Relaxed structures: Zr2TaNbN4

In Zr2TaNbN4, one Nb atom in 4 was replaced by Ti, Sb or Bi. All runs used one cell of 32 atoms, in which the atoms and the lattice relaxed.

Sb substituting for Nb in Zr2TaNbN4 (Pmm2), 1 in 4, relaxed in r2SCAN (VASP):
{"group": "Fmm2", "cell": {"a": 11.149, "b": 12.371, "c": 10.703}, "sites": [["N", "8d", 0.1259, 0, 0.4957], ["N", "8d", 0.136, 0, 0.0048], ["N", "16e", 0.1242, 0.1239, 0.2558], ["N", "16e", 0.1268, 0.2495, 0.993], ["N", "16e", 0.1299, 0.1341, 0.7532], ["Nb", "4a", 0, 0, 0.3336], ["Nb", "8c", 0, 0.2468, 0.3322], ["Sb", "4a", 0, 0, 0.8266], ["Ta", "16e", 0.2486, 0.1254, 0.4163], ["Zr", "8b", 0.25, 0.25, 0.1668], ["Zr", "8c", 0, 0.1234, 0.0814], ["Zr", "8c", 0, 0.1266, 0.5813], ["Zr", "8d", 0.2483, 0, 0.6711]]}

Sb substituting for Nb in Zr2TaNbN4 (Pmm2), 1 in 4, relaxed in PBEsol (VASP):
{"group": "Fmm2", "cell": {"a": 11.031, "b": 12.316, "c": 10.645}, "sites": [["N", "8d", 0.1259, 0, 0.4953], ["N", "8d", 0.1358, 0, 0.0046], ["N", "16e", 0.1242, 0.1238, 0.2558], ["N", "16e", 0.1268, 0.2495, 0.9928], ["N", "16e", 0.1294, 0.1345, 0.7532], ["Nb", "4a", 0, 0, 0.3338], ["Nb", "8c", 0, 0.247, 0.3324], ["Sb", "4a", 0, 0, 0.8288], ["Ta", "16e", 0.2485, 0.1254, 0.4162], ["Zr", "8b", 0.25, 0.25, 0.166], ["Zr", "8c", 0, 0.1236, 0.0818], ["Zr", "8c", 0, 0.1266, 0.5817], ["Zr", "8d", 0.2476, 0, 0.6709]]}

Bi substituting for Nb in Zr2TaNbN4 (Pmm2), 1 in 4, relaxed in r2SCAN (VASP):
{"group": "Fmm2", "cell": {"a": 11.15, "b": 12.429, "c": 10.746}, "sites": [["Bi", "4a", 0, 0, 0.8303], ["N", "8d", 0.1262, 0, 0.4955], ["N", "8d", 0.1363, 0, 0.0087], ["N", "16e", 0.1246, 0.1235, 0.2562], ["N", "16e", 0.1268, 0.2495, 0.9922], ["N", "16e", 0.1306, 0.1368, 0.751], ["Nb", "4a", 0, 0, 0.3346], ["Nb", "8c", 0, 0.2455, 0.3318], ["Ta", "16e", 0.2487, 0.1254, 0.4157], ["Zr", "8b", 0.25, 0.25, 0.1658], ["Zr", "8c", 0, 0.1237, 0.0843], ["Zr", "8c", 0, 0.1278, 0.58], ["Zr", "8d", 0.2471, 0, 0.6712]]}

Bi substituting for Nb in Zr2TaNbN4 (Pmm2), 1 in 4, relaxed in PBEsol (VASP):
{"group": "Fmm2", "cell": {"a": 11.036, "b": 12.366, "c": 10.684}, "sites": [["Bi", "4a", 0, 0, 0.8312], ["N", "8d", 0.126, 0, 0.4951], ["N", "8d", 0.1366, 0, 0.0083], ["N", "16e", 0.1245, 0.1235, 0.2561], ["N", "16e", 0.1268, 0.2495, 0.9921], ["N", "16e", 0.1302, 0.137, 0.7513], ["Nb", "4a", 0, 0, 0.3346], ["Nb", "8c", 0, 0.2459, 0.3321], ["Ta", "16e", 0.2486, 0.1254, 0.4159], ["Zr", "8b", 0.25, 0.25, 0.165], ["Zr", "8c", 0, 0.1239, 0.0841], ["Zr", "8c", 0, 0.1276, 0.5805], ["Zr", "8d", 0.2466, 0, 0.6711]]}
